Crystal record: Sr4SeTe2S (Cmmm)

This crystal was built from Ba4SeTe3 (Cmmm) by replacing Ba by Sr, then replacing 33.3% of the Te by S in an ordered pattern.

Our DFT code relaxed the cell in HSE06, with our DFT code's soft PAW datasets, plane waves to 420 eV, Gaussian smearing of 0.02 eV. A copy was also relaxed with r2SCAN (our DFT code), the hybrid HISS+SOC (our DFT code) and LDA+SOC (our DFT code).

Computing times, on virtual CPUs of a shared AMD EPYC server
Method | k-points | One run
HSE06 (our DFT code) | 4×4×6 | 56 s on 4 CPUs
r2SCAN (our DFT code) | 4×4×6 | 60 s on 1 CPU
LDA+SOC (our DFT code) | 4×4×6 | 66 s on 1 CPU
r2SCAN+rVV10 (our DFT code) | 4×4×6 | 37 s on 1 CPU
TASK (VASP) | 4×4×6 | not given
HISS+SOC (our DFT code) | 2×2×4 | 3.9 min on 2 CPUs
One run is the wall time to compute the 8-atom cell from scratch, at fixed geometry with those k-points, plus any analysis of its bands, orbitals and charges, which differs between methods. Semilocal runs correct the energies, forces and stresses of HISS+SOC (our DFT code) for a coarse k-mesh, and a single run's time leaves them out.

The formation energy's elemental references include the S8 molecule. HISS is a doubly range-separated hybrid on PBE, with exact exchange only at middle range.

The crystal is orthorhombic, Cmmm (No. 65), with a = 9.122 Å, b = 12.902 Å, c = 4.560 Å. Its sites are Se 2d (0, 0, 1/2); S 2c (0, 1/2, 1/2); Te 4e (1/4, 1/4, 0); Sr 4g (0.255, 0, 0), 4j (0, 0.2539, 1/2).

At 0 K, HSE06 finds no imaginary vibration at the zone centre. Its HSE06 energy of mixing from Sr4SeTe3 and Sr4SeS3 in the Cmmm structure is +57 meV/atom.

Property | Method and value
Band gap (eV) | HSE06 gives 2.70, r2SCAN gives 2.33, HISS+SOC gives 2.76, LDA+SOC gives 1.36
Formation energy (eV/atom) | HSE06 gives −2.057, r2SCAN gives −2.167, LDA+SOC gives −1.931
Volume per atom (Å³) | HSE06 gives 33.54, r2SCAN gives 33.66, HISS+SOC gives 33.41, LDA+SOC gives 31.16
Bulk modulus (GPa) | HISS+SOC gives 41, LDA+SOC gives 45
Harmonic-mean electron mass (m_e) | r2SCAN gives 0.362, HISS+SOC gives 0.345
Harmonic-mean hole mass (m_e) | r2SCAN gives 0.43, HISS+SOC gives 0.37, LDA+SOC gives 0.30
Shear modulus (GPa) | HISS+SOC gives 27, LDA+SOC gives 28

In HSE06 the gap is direct.